CsNaIn2O2 (Cm)

CsNaIn2O2 was modelled from CsRbIn2O2 (Cm) by replacing Rb by Na.

We optimised the atoms and lattice with plane-wave r2SCAN, keeping the symmetry. For comparison we relaxed it with the hybrid HSE06, PBEsol and the machine-learned potential MACE-MPA-0.

Computing times, on virtual CPUs of a shared Intel Xeon server
Method | k-points | One run
r2SCAN | 7×4×7 | 2.7 min on 1 CPU
PBEsol | 7×4×7 | 2.2 min on 1 CPU
r2SCAN+D3(BJ) | 7×4×7 | 2.3 min on 1 CPU
HSE06 | 5×3×5 | 3.4 min on 1 CPU
MACE-MPA-0 | n/a | under 1 s on 1 CPU
One run is the wall time to compute the 6-atom cell from scratch, at fixed geometry with those k-points, plus any analysis of its bands, orbitals and charges, which differs between methods. Semilocal runs correct the energies, forces and stresses of HSE06 for a coarse k-mesh, and a single run's time leaves them out.

The cell's proportions changed by 28% as it relaxed. The HSE06 k-mesh is coarse, which can put its gap about 0.05 eV off.

Property | r2SCAN | HSE06 | PBEsol | MACE-MPA-0
Band gap (eV) | 0.96 | 1.20 | 0.67 | n/a
Formation energy (eV/atom) | −1.174 | −1.001 | −1.043 | −1.073
Volume per atom (Å³) | 25.33 | 25.65 | 24.34 | 26.71
Mean static permittivity | 9.8 | n/a | 11.0 | n/a
Bulk modulus (GPa) | n/a | 18 | 21 | 23
Harmonic-mean electron mass (m_e) | 0.466 | 0.465 | 0.408 | n/a
Harmonic-mean hole mass (m_e) | 2.37 | 2.11 | 2.79 | n/a
Long-wavelength refractive index | 2.31 | n/a | 2.49 | n/a
Shear modulus (GPa) | n/a | 11 | 12 | 11
Debye temperature from elasticity (K) | n/a | 173 | 179 | 175
Highest TO phonon at Γ (cm⁻¹) | 417 | 415 | 394 | 335

In r2SCAN the gap is indirect.

At 0 K, r2SCAN finds no imaginary vibration at the zone centre.

The crystal is monoclinic, Cm (No. 8), with a = 12.277 Å, b = 3.456 Å, c = 7.340 Å, β = 102.6°. Its sites are O 2a (0.3796, 0, 0.216), 2a (0.8479, 0, 0.535); Na 2a (0.2203, 0, 0.579); In 2a (0.4692, 0, 0.503), 2a (0.7649, 0, 0.224); Cs 2a (0.9885, 0, 0.975). In has 3 O at 2.15 to 2.33 Å.